Relaxed structures: TaWS3Te

One point defect at a time was put into TaWS3Te: Te vacancy; W vacancy. The perfect cell has 24 atoms. Its lattice was held, and the atoms relaxed.

A neutral Te vacancy in TaWS3Te (P3m1), 24-atom cell, relaxed in r2SCAN+D3(BJ) (VASP):
{"group": "P3m1", "cell": {"a": 6.67, "c": 12.638}, "sites": [["S", "1a", 0, 0, 0.8895], ["S", "1c", "2/3", "1/3", 0.1253], ["S", "1c", "2/3", "1/3", 0.3634], ["S", "3d", 0.0084, 0.5042, 0.8807], ["S", "3d", 0.1651, 0.3302, 0.1213], ["S", "3d", 0.1655, 0.3309, 0.3681], ["Ta", "1a", 0, 0, 0.2447], ["Ta", "3d", 0.0107, 0.5054, 0.2442], ["Te", "3d", 0.5013, 0.0026, 0.6172], ["W", "1c", "2/3", "1/3", 0.7691], ["W", "3d", 0.1571, 0.3142, 0.7675]]}

A neutral Te vacancy in TaWS3Te (P3m1), 24-atom cell, relaxed in PBE+D3(BJ) (VASP):
{"group": "P3m1", "cell": {"a": 6.626, "c": 12.345}, "sites": [["S", "1a", 0, 0, 0.8931], ["S", "1c", "2/3", "1/3", 0.1204], ["S", "1c", "2/3", "1/3", 0.3689], ["S", "3d", 0.009, 0.5045, 0.8839], ["S", "3d", 0.1656, 0.3313, 0.1181], ["S", "3d", 0.1663, 0.3326, 0.3723], ["Ta", "1a", 0, 0, 0.2457], ["Ta", "3d", 0.0062, 0.5031, 0.2446], ["Te", "3d", 0.5012, 0.0024, 0.6113], ["W", "1c", "2/3", "1/3", 0.7691], ["W", "3d", 0.1572, 0.3144, 0.767]]}

A neutral W vacancy in TaWS3Te (P3m1), 24-atom cell, relaxed in r2SCAN+D3(BJ) (VASP):
{"group": "P3m1", "cell": {"a": 6.67, "c": 12.638}, "sites": [["S", "1a", 0, 0, 0.1221], ["S", "1a", 0, 0, 0.3606], ["S", "1b", "1/3", "2/3", 0.8826], ["S", "3d", 0.0023, 0.5012, 0.1175], ["S", "3d", 0.0033, 0.5016, 0.3639], ["S", "3d", 0.3137, 0.1569, 0.8828], ["Ta", "1b", "1/3", "2/3", 0.2401], ["Ta", "3d", 0.3429, 0.1715, 0.2407], ["Te", "1b", "1/3", "2/3", 0.641], ["Te", "3d", 0.3396, 0.1698, 0.61], ["W", "3d", 0.5184, 0.0368, 0.7802]]}

A neutral W vacancy in TaWS3Te (P3m1), 24-atom cell, relaxed in PBE+D3(BJ) (VASP):
{"group": "P3m1", "cell": {"a": 6.626, "c": 12.345}, "sites": [["S", "1a", 0, 0, 0.118], ["S", "1a", 0, 0, 0.3672], ["S", "1b", "1/3", "2/3", 0.887], ["S", "3d", 0.0011, 0.5006, 0.1151], ["S", "3d", 0.0022, 0.5011, 0.369], ["S", "3d", 0.3129, 0.1564, 0.8845], ["Ta", "1b", "1/3", "2/3", 0.2415], ["Ta", "3d", 0.3379, 0.1689, 0.242], ["Te", "1b", "1/3", "2/3", 0.6311], ["Te", "3d", 0.3369, 0.1684, 0.6058], ["W", "3d", 0.5139, 0.0278, 0.7793]]}
